Relaxed structures: Zr2Ti4MoN7

One point defect at a time was put into Zr2Ti4MoN7: N vacancy (next to 1 Mo, 4 Ti and 1 Zr); N vacancy (next to 2 Mo and 4 Ti); Ti vacancy (site 2 of 2). The perfect cell has 42 atoms. Its lattice was held, and the atoms relaxed.

Zr2Ti4MoN7 (P-1), relaxed in r2SCAN:
{"group": "P-1", "cell": {"a": 4.37, "b": 5.354, "c": 6.883, "alpha": 81.99, "beta": 90.0, "gamma": 65.91}, "sites": [["Mo", "1a", 0, 0, 0], ["N", "1d", 0.5, 0, 0], ["N", "2i", 0.0798, 0.8404, 0.718], ["N", "2i", 0.2216, 0.5564, 0.138], ["N", "2i", 0.3624, 0.2753, 0.5756], ["Ti", "2i", 0.286, 0.4281, 0.8697], ["Ti", "2i", 0.4339, 0.1319, 0.2728], ["Zr", "2i", 0.1427, 0.7145, 0.4183]]}

Zr2Ti4MoN7 (P-1), relaxed in PBEsol:
{"group": "P-1", "cell": {"a": 4.341, "b": 5.305, "c": 6.832, "alpha": 97.86, "beta": 90.0, "gamma": 114.15}, "sites": [["Mo", "1a", 0, 0, 0], ["N", "1d", 0.5, 0, 0], ["N", "2i", 0.0798, 0.1596, 0.7202], ["N", "2i", 0.2207, 0.441, 0.1365], ["N", "2i", 0.3627, 0.7257, 0.5761], ["Ti", "2i", 0.2866, 0.5734, 0.8676], ["Ti", "2i", 0.4321, 0.8639, 0.2764], ["Zr", "2i", 0.1426, 0.2851, 0.4204]]}

Zr2Ti4MoN7 (started in P-1), relaxed in r2SCAN+D3(BJ):
{"group": "C2/m", "cell": {"a": 9.736, "b": 4.354, "c": 6.853, "beta": 98.77}, "sites": [["Mo", "2a", 0, 0, 0], ["N", "2b", 0, 0.5, 0], ["N", "4i", 0.0801, 0, 0.7182], ["N", "4i", 0.1375, 0.5, 0.4245], ["N", "4i", 0.2218, 0, 0.1378], ["Ti", "4i", 0.0664, 0.5, 0.7265], ["Ti", "4i", 0.2137, 0.5, 0.1307], ["Zr", "4i", 0.1427, 0, 0.4185]]}

A neutral N vacancy (next to 1 Mo, 4 Ti and 1 Zr) in Zr2Ti4MoN7 (P-1), 42-atom cell, relaxed in r2SCAN:
41
Lattice="3.8728 -2.1851 6.7818 -1.0145 4.3702 6.8082 -4.8873 -6.5553 0.0264" pbc="T T T"
Ti -2.917 -4.349 0.912
Ti -0.911 -2.281 1.815
N -1.046 -0.001 1.904
Zr -3.903 -6.564 2.838
N -3.987 -4.383 2.914
N -1.938 -6.576 3.927
N -1.941 -2.197 3.939
Zr -1.977 -4.392 3.977
Zr -1.957 0 3.957
N 0.052 -4.406 4.89
N 0.034 0.01 4.898
Ti -0.077 2.241 4.936
Ti -0.137 -2.244 4.993
N -3.027 -4.376 5.902
Ti -2.968 -2.194 5.895
N 1.859 -2.195 5.857
N -3.008 -0.003 5.897
Ti 1.855 -0.012 5.855
N -1.033 -6.461 6.806
Mo -0.965 -4.213 6.814
Mo -5.811 -2.113 6.843
N -1.05 -2.035 6.805
N -1.015 2.289 6.762
Mo -0.999 0.151 6.93
N 1.025 -4.383 7.749
Ti 0.897 -2.239 7.666
N 1.024 -0.044 7.741
Ti 0.918 2.087 7.673
Ti -1.93 -6.596 8.614
N -2.072 -4.376 8.717
Ti -1.917 -2.22 8.678
N -2.091 -0.034 8.761
Zr -0.049 -4.382 9.665
N -0.088 -2.199 9.697
Zr -0.054 -0.014 9.658
N -0.109 2.177 9.691
N 1.94 -0.006 10.708
Zr 1.883 2.179 10.744
N -0.96 -4.386 11.684
Ti -1.129 -2.278 11.781
Ti 0.857 -0.018 12.696

A neutral N vacancy (next to 1 Mo, 4 Ti and 1 Zr) in Zr2Ti4MoN7 (P-1), 42-atom cell, relaxed in PBEsol (doubtful: this method may have relaxed the cell to another structure than the given one):
41
Lattice="3.8451 -2.1706 6.7395 -0.996 4.3412 6.7593 -4.841 -6.5118 0.0198" pbc="T T T"
Ti -2.916 -4.244 0.904
Ti -0.936 -2.184 1.859
N -1.039 0 1.885
Zr -3.87 -6.515 2.844
N -3.94 -4.347 2.878
N -1.904 -6.517 3.886
Zr -1.957 -4.35 3.928
N -1.908 -2.171 3.903
Zr -1.945 0.007 3.922
N 0.057 -4.356 4.869
Ti -0.095 -2.175 4.913
N 0.056 0.008 4.861
Ti -0.053 2.217 4.892
Ti -2.912 -2.168 5.807
N 1.838 -2.176 5.819
Ti 1.906 0.007 5.818
N -2.991 -4.334 5.859
N -2.987 -0.007 5.859
N -0.99 -6.506 6.762
Mo -0.978 -4.328 6.767
N -1.026 -2.162 6.771
Mo -0.986 0.004 6.812
N -0.988 2.17 6.753
Ti 0.927 -2.169 7.636
Ti 0.926 2.066 7.637
N 1.007 -4.314 7.685
N 1.018 -0.029 7.673
Ti -1.926 -6.51 8.609
N -2.049 -4.338 8.649
Ti -1.893 -2.165 8.651
N -2.057 -0.003 8.662
Zr -0.046 -4.344 9.62
N -0.085 -2.169 9.63
Zr -0.044 0.004 9.6
N -0.095 2.175 9.621
N 1.944 0.004 10.631
Zr 1.888 2.171 10.661
N -0.942 -4.337 11.641
Ti -1.073 -2.213 11.652
Ti 0.91 -0.014 12.604
Mo -1.991 -4.341 13.504

A neutral N vacancy (next to 1 Mo, 4 Ti and 1 Zr) in Zr2Ti4MoN7 (P-1), 42-atom cell, relaxed in r2SCAN+D3(BJ):
41
Lattice="3.8582 -2.1772 6.7526 -1.0096 4.3544 6.7783 -4.8678 -6.5316 0.0256" pbc="T T T"
Ti -2.911 -4.338 0.91
Ti -0.914 -2.266 1.815
N -1.045 -0.003 1.894
Zr -3.884 -6.541 2.823
N -3.972 -4.367 2.902
N -1.927 -6.551 3.909
N -1.931 -2.188 3.919
Zr -1.947 -0.001 3.938
Zr -1.968 -4.375 3.958
N 0.056 -4.391 4.869
N 0.038 0.008 4.875
Ti -0.069 2.226 4.907
Ti -0.13 -2.235 4.965
N 1.854 -2.188 5.835
Ti 1.857 -0.013 5.83
N -3.014 -4.36 5.878
Ti -2.955 -2.187 5.871
N -2.995 -0.004 5.871
N -1.011 2.279 6.734
N -1.028 -6.439 6.776
Mo -0.962 -4.201 6.781
Mo -5.787 -2.111 6.815
N -1.049 -2.027 6.775
Mo -0.994 0.151 6.894
Ti 0.889 -2.23 7.636
Ti 0.912 2.082 7.644
N 1.02 -4.368 7.714
N 1.021 -0.043 7.706
Ti -1.929 -6.568 8.585
Ti -1.917 -2.211 8.643
N -2.065 -4.359 8.678
N -2.084 -0.033 8.72
Zr -0.05 -4.365 9.624
Zr -0.054 -0.013 9.616
N -0.089 -2.19 9.656
N -0.108 2.17 9.651
N 1.937 -0.006 10.658
Zr 1.879 2.171 10.697
N -0.954 -4.369 11.636
Ti -1.116 -2.262 11.721
Ti 0.862 -0.018 12.64

A neutral N vacancy (next to 2 Mo and 4 Ti) in Zr2Ti4MoN7 (P-1), 42-atom cell, relaxed in r2SCAN:
{"group": "P-1", "cell": {"a": 8.11, "b": 8.153, "c": 8.177, "alpha": 69.35, "beta": 86.17, "gamma": 60.37}, "sites": [["Mo", "1a", 0, 0, 0], ["Mo", "2i", 0.3488, 0.6522, 0.6527], ["N", "2i", 0.0132, 0.2689, 0.8257], ["N", "2i", 0.0662, 0.7965, 0.4937], ["N", "2i", 0.1109, 0.3123, 0.1628], ["N", "2i", 0.172, 0.8281, 0.8282], ["N", "2i", 0.2189, 0.3506, 0.5064], ["N", "2i", 0.2691, 0.8712, 0.1754], ["N", "2i", 0.3175, 0.4023, 0.8399], ["N", "2i", 0.3475, 0.9336, 0.4955], ["N", "2i", 0.4013, 0.4598, 0.1578], ["N", "2i", 0.4447, 0.9782, 0.8291], ["Ti", "2i", 0.0995, 0.0296, 0.3369], ["Ti", "2i", 0.1402, 0.5928, 0.9922], ["Ti", "2i", 0.1871, 0.0827, 0.6807], ["Ti", "2i", 0.2466, 0.6251, 0.3317], ["Ti", "2i", 0.4233, 0.7063, 0.0129], ["Ti", "2i", 0.474, 0.2527, 0.6559], ["Zr", "2i", 0.0535, 0.5329, 0.6615], ["Zr", "2i", 0.2831, 0.1381, 0.0026], ["Zr", "2i", 0.3847, 0.1977, 0.331]]}

A neutral N vacancy (next to 2 Mo and 4 Ti) in Zr2Ti4MoN7 (P-1), 42-atom cell, relaxed in PBEsol:
{"group": "P-1", "cell": {"a": 8.057, "b": 8.095, "c": 8.114, "alpha": 69.21, "beta": 86.19, "gamma": 60.31}, "sites": [["Mo", "1a", 0, 0, 0], ["Mo", "2i", 0.3447, 0.6563, 0.6571], ["N", "2i", 0.0126, 0.2677, 0.8264], ["N", "2i", 0.068, 0.7959, 0.4943], ["N", "2i", 0.1101, 0.3128, 0.1623], ["N", "2i", 0.171, 0.8292, 0.8286], ["N", "2i", 0.2201, 0.3516, 0.5061], ["N", "2i", 0.267, 0.8715, 0.1745], ["N", "2i", 0.3192, 0.4023, 0.8383], ["N", "2i", 0.3475, 0.9319, 0.495], ["N", "2i", 0.4026, 0.4601, 0.1585], ["N", "2i", 0.4444, 0.9785, 0.8287], ["Ti", "2i", 0.0976, 0.0325, 0.3353], ["Ti", "2i", 0.1432, 0.5877, 0.994], ["Ti", "2i", 0.1869, 0.0854, 0.6764], ["Ti", "2i", 0.2434, 0.6251, 0.3307], ["Ti", "2i", 0.4221, 0.7089, 0.0098], ["Ti", "2i", 0.475, 0.2457, 0.6608], ["Zr", "2i", 0.0525, 0.5312, 0.6623], ["Zr", "2i", 0.2832, 0.1397, 0.0017], ["Zr", "2i", 0.3841, 0.1963, 0.3319]]}

A neutral N vacancy (next to 2 Mo and 4 Ti) in Zr2Ti4MoN7 (P-1), 42-atom cell, relaxed in r2SCAN+D3(BJ):
{"group": "P-1", "cell": {"a": 8.076, "b": 8.119, "c": 8.146, "alpha": 69.32, "beta": 86.18, "gamma": 60.39}, "sites": [["Mo", "1a", 0, 0, 0], ["Mo", "2i", 0.3485, 0.6524, 0.6528], ["N", "2i", 0.0127, 0.2692, 0.8253], ["N", "2i", 0.0662, 0.7967, 0.4935], ["N", "2i", 0.1108, 0.3128, 0.1625], ["N", "2i", 0.1722, 0.828, 0.828], ["N", "2i", 0.2191, 0.3505, 0.5066], ["N", "2i", 0.269, 0.8709, 0.1755], ["N", "2i", 0.3178, 0.4021, 0.8402], ["N", "2i", 0.3471, 0.9337, 0.4953], ["N", "2i", 0.4015, 0.4598, 0.1578], ["N", "2i", 0.4446, 0.9783, 0.829], ["Ti", "2i", 0.0987, 0.0308, 0.3364], ["Ti", "2i", 0.1403, 0.5914, 0.9931], ["Ti", "2i", 0.1868, 0.0836, 0.68], ["Ti", "2i", 0.2473, 0.6242, 0.3327], ["Ti", "2i", 0.423, 0.7067, 0.012], ["Ti", "2i", 0.4746, 0.2521, 0.6564], ["Zr", "2i", 0.0535, 0.5324, 0.6618], ["Zr", "2i", 0.283, 0.1382, 0.0023], ["Zr", "2i", 0.3847, 0.1973, 0.3312]]}

A neutral Ti vacancy (site 2 of 2) in Zr2Ti4MoN7 (P-1), 42-atom cell, relaxed in r2SCAN:
41
Lattice="3.8728 -2.1851 6.7818 -1.0145 4.3702 6.8082 -4.8873 -6.5553 0.0264" pbc="T T T"
Ti -2.91 -4.466 0.904
Ti -0.95 -2.048 1.839
N -1.008 -0.004 1.954
Zr -3.88 -6.55 2.913
N -3.985 -4.356 2.913
N -1.913 -6.558 3.948
N -1.913 -2.179 3.913
Zr -2.005 -0.004 3.949
Zr -1.972 -4.351 3.975
N 0.056 -4.369 4.9
Ti 0.017 -2.195 4.917
N 0.041 0.001 4.922
Ti -0.102 2.213 4.931
N 1.871 -2.189 5.808
N -3.035 -4.372 5.881
Ti -3.048 -2.184 5.922
Ti 1.883 -0.108 5.942
N -3.024 0.01 5.889
N -1.03 -6.503 6.824
Mo -1.015 -4.133 6.786
N -1.007 -2.179 6.821
Mo 3.849 -2.198 6.781
Mo -1.011 -0.229 6.822
N -1.032 2.12 6.789
N 0.994 -4.473 7.707
Ti -3.951 -4.275 7.699
N 0.997 0.107 7.716
N -3.869 -2.185 7.795
Ti 2.918 -0.147 8.615
N -2.054 -4.358 8.675
N -2.068 0.006 8.715
Ti -1.927 -2.164 8.789
Zr -0.015 -4.346 9.57
Zr -0.023 -0.028 9.594
N -0.11 2.176 9.682
N -0.175 -2.19 9.836
Zr -2.952 -4.384 10.709
N 1.948 -0.002 10.684
N -0.971 -4.374 11.674
Ti -1.12 -2.213 11.763
Ti 0.848 0.095 12.754

A neutral Ti vacancy (site 2 of 2) in Zr2Ti4MoN7 (P-1), 42-atom cell, relaxed in PBEsol:
41
Lattice="3.8451 -2.1706 6.7395 -0.996 4.3412 6.7593 -4.841 -6.5118 0.0198" pbc="T T T"
Ti -2.898 -4.43 0.912
Ti -0.962 -2.049 1.845
N -1.009 -0.006 1.911
Zr -3.848 -6.509 2.891
N -3.946 -4.328 2.88
N -1.885 -6.515 3.926
Zr -1.949 -4.329 3.929
N -1.883 -2.167 3.889
Zr -1.973 -0.002 3.901
N 0.059 -4.343 4.873
Ti 0.036 -2.174 4.88
N 0.046 0.003 4.891
Ti -0.07 2.197 4.869
N -2.988 -4.343 5.843
N 1.868 -2.174 5.799
N -2.984 0.007 5.847
Ti -2.98 -2.169 5.868
Ti 1.88 -0.095 5.889
Mo -0.99 -4.125 6.745
Mo 3.818 -2.179 6.736
N -1.011 2.112 6.746
N -1.014 -6.457 6.777
N -0.971 -2.165 6.779
Mo -0.993 -0.207 6.764
N 0.985 -4.432 7.652
Ti -3.911 -4.255 7.652
N -3.832 -2.171 7.72
N 0.983 0.095 7.658
N -2.024 -4.338 8.603
Ti 2.885 -0.128 8.582
N -2.034 0.008 8.637
Ti -1.919 -2.159 8.715
Zr -0.013 -4.319 9.531
Zr -0.017 -0.025 9.546
N -0.101 2.161 9.607
N -0.162 -2.173 9.754
Zr -2.918 -4.351 10.626
N 1.944 0 10.622
N -0.948 -4.342 11.605
Ti -1.074 -2.204 11.677
Ti 0.874 0.084 12.647

A neutral Ti vacancy (site 2 of 2) in Zr2Ti4MoN7 (P-1), 42-atom cell, relaxed in r2SCAN+D3(BJ):
41
Lattice="3.8582 -2.1772 6.7526 -1.0096 4.3544 6.7783 -4.8678 -6.5316 0.0256" pbc="T T T"
Ti -2.901 -4.448 0.904
Ti -0.953 -2.046 1.834
N -1.012 -0.004 1.94
Zr -3.867 -6.528 2.897
N -3.971 -4.34 2.9
N -1.905 -6.534 3.932
N -1.903 -2.172 3.898
Zr -1.995 -0.004 3.926
Zr -1.964 -4.337 3.955
N 0.059 -4.354 4.877
Ti 0.019 -2.187 4.901
N 0.043 0.002 4.899
Ti -0.094 2.204 4.902
N 1.861 -2.181 5.792
N -3.022 -4.36 5.855
Ti -3.027 -2.176 5.894
Ti 1.878 -0.104 5.914
N -3.011 0.012 5.862
N -1.025 -6.476 6.796
Mo -1.007 -4.128 6.757
N -0.997 -2.172 6.794
Mo 3.832 -2.188 6.751
Mo -1.006 -0.219 6.792
N -1.025 2.112 6.761
N 0.992 -4.453 7.673
Ti -3.936 -4.262 7.666
N 0.994 0.104 7.682
N -3.853 -2.177 7.758
N -2.048 -4.345 8.638
Ti 2.902 -0.14 8.584
Ti -1.921 -2.158 8.743
N -2.062 0.007 8.676
Zr -0.016 -4.329 9.532
Zr -0.023 -0.028 9.555
N -0.111 2.167 9.64
N -0.173 -2.181 9.789
N 1.941 -0.001 10.639
Zr -2.941 -4.366 10.664
N -0.963 -4.358 11.623
Ti -1.109 -2.205 11.711
Ti 0.853 0.09 12.692
